Relaxed structures: CrTi2ZrN4

In CrTi2ZrN4, one Ti atom in 8 (site 2 of 2) was replaced by V or Ru. All runs used one cell of 32 atoms, in which the atoms and the lattice relaxed.

CrTi2ZrN4 (P1), spin-polarized, relaxed in PBEsol:
32
Lattice="-4.9183 -4.5577 0.0129 -4.0103 1.5189 -5.1897 5.8247 -1.5178 -5.2146" pbc="T T T"
N 0.388 -1.518 -9.708
Ti -0.868 -3.037 -8.982
N -2.21 -4.556 -8.425
N -2.21 -1.518 -8.425
Ti -3.434 -3.037 -7.761
Ti 1.484 -1.517 -7.774
N 0.003 -3.037 -7.196
N 0.004 0.001 -7.196
Cr -1.439 -4.558 -6.58
Cr -6.356 -3.039 -6.568
Cr -1.438 -1.52 -6.58
N -2.556 -3.038 -5.881
N 2.362 -1.519 -5.894
N -2.555 0 -5.881
Zr 0.873 -3.037 -5.24
Zr -4.044 -1.519 -5.227
Zr 0.874 0.001 -5.24
N -0.519 -4.557 -4.506
N -5.437 -3.038 -4.493
N -0.519 -1.519 -4.506
Ti -1.775 -3.038 -3.78
Ti 3.143 -1.518 -3.792
Ti -1.774 0 -3.78
N -3.117 -4.557 -3.223
N -3.117 -1.519 -3.223
Ti -4.341 -3.038 -2.559
Ti 0.577 -1.518 -2.572
N -0.904 -3.038 -1.994
N -0.904 0 -1.994
Cr -2.345 -1.52 -1.378
N -3.463 -3.039 -0.679
Zr -0.033 0 -0.038

CrTi2ZrN4 (P1), spin-polarized, relaxed in r2SCAN (doubtful):
32
Lattice="-5.0304 -4.5868 -0.0028 -4.1186 1.529 -5.2208 5.9431 -1.5299 -5.2162" pbc="T T T"
N 0.37 -1.53 -9.773
Ti -0.89 -3.059 -9.065
N -2.278 -4.588 -8.42
N -2.278 -1.529 -8.42
Ti -3.637 -3.058 -7.844
Ti 1.393 -1.529 -7.841
N -0.047 -3.059 -7.212
N -0.047 0 -7.212
Cr -1.399 -4.588 -6.553
Cr -6.43 -3.058 -6.555
Cr -1.399 -1.53 -6.552
N -2.643 -3.059 -5.92
N 2.388 -1.53 -5.918
N -2.643 0 -5.92
Zr 0.895 -3.059 -5.238
Zr -4.136 -1.529 -5.24
Zr 0.895 -0.001 -5.237
N -0.542 -4.588 -4.554
N -5.573 -3.058 -4.557
N -0.543 -1.53 -4.554
Ti -1.802 -3.058 -3.847
Ti 3.228 -1.53 -3.844
Ti -1.802 0 -3.846
N -3.19 -4.587 -3.201
N -3.191 -1.529 -3.201
Ti -4.55 -3.058 -2.626
Ti 0.481 -1.529 -2.623
N -0.959 -3.058 -1.994
N -0.96 0 -1.994
Cr -2.312 -1.529 -1.334
N -3.555 -3.058 -0.702
Zr -0.018 0 -0.019

Ru substituting for Ti (site 2 of 2) in CrTi2ZrN4 (P1), 1 in 8, spin-polarized, relaxed in PBEsol:
32
Lattice="-4.864 -4.584 0.0323 -3.9493 1.5318 -5.21 5.775 -1.5202 -5.2618" pbc="T T T"
N 0.443 -1.532 -9.758
Ti -0.838 -3.033 -9.044
N -2.175 -4.56 -8.495
N -2.214 -1.532 -8.509
Ti -3.414 -3.048 -7.828
Ti 1.444 -1.432 -7.808
N 0.028 -3.049 -7.265
N 0.038 0.011 -7.207
Cr -1.429 -4.653 -6.674
Cr -1.41 -1.465 -6.704
Cr -6.202 -3.074 -6.485
N -2.404 -3.052 -5.969
N 2.334 -1.537 -5.919
N -2.521 0.005 -5.94
Zr 0.799 -3.039 -5.284
Zr -3.885 -4.553 -5.211
Zr -3.895 -1.546 -5.188
N -0.518 -1.458 -4.57
N -0.532 -4.618 -4.534
N -5.311 -3.045 -4.476
Ru -1.824 -3.036 -3.929
Ti 3.092 -1.599 -3.804
Ti -1.71 0.089 -3.796
N -3.049 -4.615 -3.139
N -3.042 -1.477 -3.141
Ti -4.22 -3.051 -2.569
Ti 0.439 -1.643 -2.586
N -0.912 -3.063 -1.964
N -0.869 0.011 -2.012
Cr -2.304 -1.508 -1.277
N -3.436 -3.05 -0.652
Zr -0.028 -0.014 -0.056

Ru substituting for Ti (site 2 of 2) in CrTi2ZrN4 (P1), 1 in 8, spin-polarized, relaxed in r2SCAN (doubtful):
32
Lattice="-4.9756 -4.614 0.0157 -4.0547 1.5384 -5.2416 5.8946 -1.5355 -5.2701" pbc="T T T"
N 0.423 -1.546 -9.832
Ti -0.846 -3.078 -9.136
N -2.241 -4.603 -8.478
N -2.254 -1.528 -8.49
Ti -3.605 -3.063 -7.921
Ti 1.35 -1.486 -7.882
N -0.017 -3.075 -7.268
N -0.007 0.021 -7.231
Cr -1.356 -4.634 -6.626
Cr -6.314 -3.087 -6.562
Cr -1.366 -1.514 -6.648
N -2.558 -3.066 -6.012
N 2.36 -1.544 -5.958
N -2.608 -0.008 -5.978
Zr 0.858 -3.065 -5.274
Zr -3.986 -4.571 -5.24
Zr -4.017 -1.558 -5.175
N -0.516 -4.663 -4.597
N -5.46 -3.081 -4.557
N -0.513 -1.469 -4.606
Ru -1.794 -3.069 -3.939
Ti 3.201 -1.594 -3.861
Ti -1.733 0.065 -3.854
N -3.15 -4.644 -3.173
N -3.137 -1.515 -3.157
Ti -4.497 -3.09 -2.601
Ti 0.368 -1.592 -2.642
N -0.94 -3.083 -1.962
N -0.937 -0.004 -1.995
Cr -2.28 -1.528 -1.304
N -3.529 -3.071 -0.676
Zr 0.01 -0.036 -0.042
